Relaxed structures: MnCo7

In MnCo7, one Co atom in 28 (site 1 of 4) was replaced by Al or Cu. All runs used one cell of 32 atoms, in which the atoms and the lattice relaxed.

MnCo7 (R-3m), spin-polarized, relaxed in PBEsol:
{"group": "R-3m", "cell": {"a": 3.935, "c": 19.295}, "sites": [["Co", "3b", 0, 0, 0.5], ["Co", "6c", 0, 0, 0.1236], ["Co", "6c", 0, 0, 0.2475], ["Co", "6c", 0, 0, 0.3748], ["Mn", "3a", 0, 0, 0]]}

Al substituting for Co (site 1 of 4) in MnCo7 (R-3m), 1 in 28, spin-polarized, relaxed in PBEsol:
{"group": "R3m", "cell": {"a": 7.876, "c": 19.335}, "sites": [["Al", "3a", 0, 0, 0.3733], ["Co", "3a", 0, 0, 0.1243], ["Co", "3a", 0, 0, 0.2499], ["Co", "3a", 0, 0, 0.623], ["Co", "3a", 0, 0, 0.7477], ["Co", "3a", 0, 0, 0.8743], ["Co", "3a", 0, 0, 0.9997], ["Co", "9b", 0.0004, 0.5002, 0.7485], ["Co", "9b", 0.1667, 0.3335, 0.7098], ["Co", "9b", 0.1669, 0.3338, 0.9567], ["Co", "9b", 0.1669, 0.3338, 0.459], ["Co", "9b", 0.167, 0.3339, 0.2084], ["Co", "9b", 0.1672, 0.3344, 0.5863], ["Co", "9b", 0.1685, 0.3371, 0.3335], ["Mn", "3a", 0, 0, 0.5008], ["Mn", "9b", 0.1668, 0.3336, 0.8335]]}

Cu substituting for Co (site 1 of 4) in MnCo7 (R-3m), 1 in 28, spin-polarized, relaxed in PBEsol:
{"group": "R3m", "cell": {"a": 7.871, "c": 19.327}, "sites": [["Co", "3a", 0, 0, 0.1234], ["Co", "3a", 0, 0, 0.2474], ["Co", "3a", 0, 0, 0.6205], ["Co", "3a", 0, 0, 0.7456], ["Co", "3a", 0, 0, 0.8732], ["Co", "3a", 0, 0, 0.9972], ["Co", "9b", 0.1669, 0.3338, 0.0828], ["Co", "9b", 0.1673, 0.3345, 0.4586], ["Co", "9b", 0.1679, 0.3358, 0.2088], ["Co", "9b", 0.1689, 0.3379, 0.7106], ["Co", "9b", 0.169, 0.3379, 0.5865], ["Co", "9b", 0.1701, 0.3401, 0.9589], ["Co", "9b", 0.1713, 0.3427, 0.3338], ["Cu", "3a", 0, 0, 0.3715], ["Mn", "3a", 0, 0, 0.4982], ["Mn", "9b", 0.0003, 0.5002, 0.501]]}
